Monoclinic Pb8S5Se3 from first principles

Pb8S5Se3 was built from Pb8S5Se3 (Cm; itself made from PbS by substitution) by rearranging the S and Se atoms into a pattern of space group C2/m.

Structure relaxed by r2SCAN in the program VASP. Also run on that structure: the hybrid HSE06 (VASP). Relaxed separately: PBEsol (VASP) and the machine-learned potential PET-OMat-S.

Computing times, on virtual CPUs of a shared Intel Xeon server
Method | k-points | One run
r2SCAN (VASP) | 6×6×6 | not given
r2SCAN (GPAW) | 6×6×6 | 64 min on 8 CPUs
PBEsol (VASP) | 6×6×6 | not given
HSE06 (VASP) | 3×3×3 | not given
PET-OMat-S | n/a | under 1 s on 1 CPU
One run is the wall time to compute the 16-atom cell from scratch, at fixed geometry with those k-points, plus any analysis of its bands, orbitals and charges, which differs between methods.

Spin-orbit coupling is left out of the properties listed below, though the crystal holds Pb. The formation energy's elemental references include the S8 molecule.

Band gap (eV): r2SCAN gives 0.69, HSE06 gives 0.86, PBEsol gives 0.18
Formation energy (eV/atom): r2SCAN gives −0.675, PBEsol gives −0.544, PET-OMat-S gives −0.554
Volume per atom (Å³): r2SCAN gives 27.69, PBEsol gives 26.70, PET-OMat-S gives 28.16
Bulk modulus (GPa): PET-OMat-S gives 49

In r2SCAN the gap is direct; the valence edge is mainly Pb s, S p and Se p; the conduction edge is mainly Pb p.

At 0 K, PET-OMat-S finds no imaginary vibration in a supercell of 64 atoms.

The crystal is monoclinic (C2/m). Its primitive cell in extended XYZ format, in Å:
16
Lattice="0.0001 -4.2789 -0.0004 -9.326 2.1392 0.0036 -0.4945 2.1405 -11.1036" pbc="T T T"
S -6.892 0.001 -10.531
S -4.447 2.14 -7.651
S -8.883 0 -2.169
S -5.423 -2.139 -3.539
S -1.962 0 -4.909
Se -2.985 0 -0.749
Se -1.007 0.001 -9.093
Se -7.861 0 -6.329
Pb -9.294 2.139 -0.119
Pb -7.328 2.14 -8.46
Pb -4.011 0.001 -9.722
Pb -4.905 0 -5.585
Pb -1.551 -2.139 -6.959
Pb -2.473 -2.139 -2.897
Pb -8.373 2.14 -4.181
Pb -5.94 0 -1.494